Tetragonal Ru4Cu from first principles

Ru4Cu was modelled from Ir4Cu (I4/m) by replacing Ir by Ru.

VASP relaxed the cell in r2SCAN, with PBE PAW potentials (Cu, Ru_pv), a 500 eV cutoff, Gaussian smearing of 0.1 eV. A copy was also relaxed with the machine-learned potential MACE-MPA-0.

Computing times, on virtual CPUs of a shared Intel Xeon server
Method | k-points | One run
r2SCAN (VASP) | 11×11×11 | not given
r2SCAN (GPAW) | 11×11×11 | 4.1 min on 8 CPUs
MVS (VASP) | 11×11×11 | not given
MACE-MPA-0 | n/a | under 1 s on 1 CPU
PBEsol+DMFT (w2dynamics) | 12×12×12 | not given
One run is the wall time to compute the 5-atom cell from scratch, at fixed geometry with those k-points, plus any analysis of its bands, orbitals and charges, which differs between methods. DMFT's k-points and times are for primitive cells, which can have fewer atoms, and one run covers its bands and all the iterations of its loop.

The density of states is a broadened average over interpolated bands, and can be 20% or more from the value at the Fermi level itself.

The crystal is tetragonal (I4/m). Its primitive cell in extended XYZ format, in Å:
5
Lattice="-2.9849 2.9849 1.8642 2.9849 -2.9849 1.8642 2.9849 2.9849 -1.8642" pbc="T T T"
Cu 0 0 0
Ru 2.437 1.207 0
Ru 0.548 1.778 1.864
Ru 1.207 3.533 0
Ru 1.778 -0.548 1.864

Property | r2SCAN | MACE-MPA-0
Formation energy (eV/atom) | 0.228 | 0.206
Volume per atom (Å³) | 13.29 | 13.53
Bulk modulus (GPa) | n/a | 270
Density of states at E_F (states/eV per atom) | 1.22 | n/a

It has no band gap in r2SCAN, and the states at the Fermi level are mainly Ru d. Dynamical mean-field theory (PBEsol+DMFT in w2dynamics; U = 9.4 eV and J = 0.98 eV on Cu d; U = 4.7 eV and J = 0.62 eV on Ru d) describes the paramagnet at 600 K. Such results depend on U and J. The paramagnet is a Fermi liquid. It has a mass enhancement of 1.3 and no large unscreened d moment.

At 0 K, MACE-MPA-0 finds no imaginary vibration in a supercell of 40 atoms. In r2SCAN it is unstable against its elements.